Relaxed structures: ScAl2B3N6

The amount of O in ScAl2B3N6 was varied, by putting it in place of one N atom (site 3 of 6) in cells of 36, 24 and 12 atoms. In each cell the atoms and the lattice relaxed.

O substituting for N (site 3 of 6) in ScAl2B3N6 (Cm), 5.56% O, spin-polarized, relaxed in PBEsol:
36
Lattice="1.7901 0 -6.5147 -5.5075 -4.269 0.0128 -5.5075 4.269 0.0128" pbc="T T T"
Al -0.764 -1.45 -6.196
Al -6.272 0.027 -6.183
Al -0.728 1.423 -6.182
B -3.32 -0.007 -5.768
B -3.32 2.853 -5.768
B -3.379 -2.846 -5.679
N -2.541 -1.475 -5.53
N -8.048 0.053 -5.517
N -2.495 1.423 -5.465
N -4.694 -0.011 -4.877
N -4.694 2.857 -4.877
N -4.718 -2.846 -4.758
B -4.939 1.423 -3.952
B -4.964 -1.458 -3.88
B 0.544 0.035 -3.893
Sc -2.242 -1.445 -3.546
Sc -7.75 0.022 -3.533
Sc -2.214 1.423 -3.489
N -6.331 1.423 -3.427
N -6.352 -1.419 -3.315
N -0.845 -0.004 -3.327
N -4.058 1.423 -2.577
N -4.061 -1.464 -2.527
N -9.569 0.041 -2.514
B -3.528 -2.846 -2.014
B -3.931 -0.025 -1.656
B -3.931 2.871 -1.656
Al -6.058 1.423 -1.59
Al -6.172 -1.409 -1.489
Al -0.665 -0.014 -1.502
N -8.056 -1.41 -0.874
N -2.548 -0.013 -0.887
N -7.933 1.423 -0.933
N -5.258 -0.01 -0.782
N -5.258 2.856 -0.782
O -5.736 -2.846 -0.566

O substituting for N (site 3 of 6) in ScAl2B3N6 (Cm), 8.33% O, spin-polarized, relaxed in PBEsol:
24
Lattice="-5.5207 -1.3959 0.0256 -0.0223 5.6695 0.0105 1.8257 -2.8537 -6.5345" pbc="T T T"
Al -0.752 -1.388 -6.208
Al -0.724 1.382 -6.186
B -3.311 -2.828 -5.776
B -3.362 0.003 -5.686
N -2.525 -1.366 -5.548
N -2.52 1.372 -5.506
N 0.832 -1.431 -4.9
N 0.831 1.399 -4.781
B 0.55 2.828 -3.954
B 0.564 0.014 -3.873
Sc -2.209 -1.461 -3.573
Sc -2.284 1.399 -3.503
N -0.841 2.796 -3.437
N -0.824 -0.026 -3.3
N -4.019 -1.417 -2.528
N -4.123 1.499 -2.504
B -3.548 2.871 -1.995
B -3.942 -0.032 -1.617
Al -0.515 2.855 -1.609
Al -0.724 0.012 -1.477
N -2.573 0.02 -0.853
N -2.451 2.847 -0.947
N -5.284 0 -0.77
O -0.2 4.267 -0.583

O substituting for N (site 3 of 6) in ScAl2B3N6 (Cm), 16.7% O, spin-polarized, relaxed in PBEsol:
12
Lattice="0 -2.8042 0 -5.5434 -1.4021 0.058 1.8528 0 -6.6222" pbc="T T T"
Al -0.718 -1.402 -6.311
B -3.355 -2.804 -5.749
N -2.522 -1.402 -5.628
N 0.863 -1.402 -4.843
B 0.572 -2.804 -3.947
Sc -2.255 -1.402 -3.617
N -0.807 -2.804 -3.377
N -4.092 -1.402 -2.466
B -3.518 -2.804 -1.995
Al -0.565 -2.804 -1.566
N -2.474 -2.804 -0.915
O -0.166 -1.402 -0.586
